Relaxed structures: La5Si4

In La5Si4, every Si atom was replaced by Ga, Ge, Sn or Pb. Each began in the structure of La5Si4, and the atoms and the lattice relaxed within its symmetry.

La5Si4 (C2/m), relaxed in r2SCAN:
{"group": "C2/m", "cell": {"a": 11.291, "b": 4.58, "c": 10.21, "beta": 112.63}, "sites": [["La", "2a", 0, 0, 0], ["La", "4i", 0.1055, 0, 0.3936], ["La", "4i", 0.2474, 0, 0.8328], ["Si", "4i", 0.0489, 0.5, 0.821], ["Si", "4i", 0.1058, 0.5, 0.6083]]}

La5Si4 (C2/m), relaxed in PBEsol:
{"group": "C2/m", "cell": {"a": 11.104, "b": 4.513, "c": 10.072, "beta": 113.08}, "sites": [["La", "2a", 0, 0, 0], ["La", "4i", 0.1073, 0, 0.3945], ["La", "4i", 0.248, 0, 0.8341], ["Si", "4i", 0.0483, 0.5, 0.8221], ["Si", "4i", 0.1056, 0.5, 0.6093]]}

La5Ga4 (C2/m), relaxed in PBEsol:
{"group": "C2/m", "cell": {"a": 10.873, "b": 4.75, "c": 10.696, "beta": 119.41}, "sites": [["Ga", "4i", 0.0391, 0.5, 0.8223], ["Ga", "4i", 0.1114, 0.5, 0.6249], ["La", "2a", 0, 0, 0], ["La", "4i", 0.1156, 0, 0.4148], ["La", "4i", 0.2439, 0, 0.8327]]}

La5Ge4 (C2/m), relaxed in PBEsol:
{"group": "C2/m", "cell": {"a": 11.224, "b": 4.544, "c": 10.279, "beta": 112.73}, "sites": [["Ge", "4i", 0.049, 0.5, 0.8284], ["Ge", "4i", 0.1194, 0.5, 0.611], ["La", "2a", 0, 0, 0], ["La", "4i", 0.1008, 0, 0.3923], ["La", "4i", 0.2486, 0, 0.8344]]}

La5Sn4 (C2/m), relaxed in PBEsol:
{"group": "C2/m", "cell": {"a": 11.744, "b": 4.797, "c": 10.979, "beta": 113.75}, "sites": [["La", "2a", 0, 0, 0], ["La", "4i", 0.0928, 0, 0.3897], ["La", "4i", 0.2483, 0.5, 0.1647], ["Sn", "4i", 0.0507, 0.5, 0.8355], ["Sn", "4i", 0.1325, 0.5, 0.6117]]}

La5Pb4 (C2/m), relaxed in PBEsol:
{"group": "C2/m", "cell": {"a": 11.958, "b": 4.823, "c": 11.193, "beta": 113.88}, "sites": [["La", "2a", 0, 0, 0], ["La", "4i", 0.0882, 0, 0.3888], ["La", "4i", 0.2499, 0.5, 0.1638], ["Pb", "4i", 0.0489, 0.5, 0.8377], ["Pb", "4i", 0.1411, 0.5, 0.6114]]}

La5Ga4 (C2/m), held on the lattice of La5Si4, relaxed in r2SCAN:
{"group": "C2/m", "cell": {"a": 11.289, "b": 4.581, "c": 10.208, "beta": 112.63}, "sites": [["Ga", "4i", 0.0282, 0.5, 0.8171], ["Ga", "4i", 0.1031, 0.5, 0.6146], ["La", "2a", 0, 0, 0], ["La", "4i", 0.1195, 0, 0.4053], ["La", "4i", 0.2333, 0, 0.8374]]}

La5Ga4 (C2/m), held on the lattice of La5Si4, relaxed in PBEsol:
{"group": "C2/m", "cell": {"a": 11.105, "b": 4.513, "c": 10.072, "beta": 113.08}, "sites": [["Ga", "4i", 0.0252, 0.5, 0.8175], ["Ga", "4i", 0.1032, 0.5, 0.6162], ["La", "2a", 0, 0, 0], ["La", "4i", 0.1237, 0, 0.4083], ["La", "4i", 0.2332, 0, 0.8394]]}
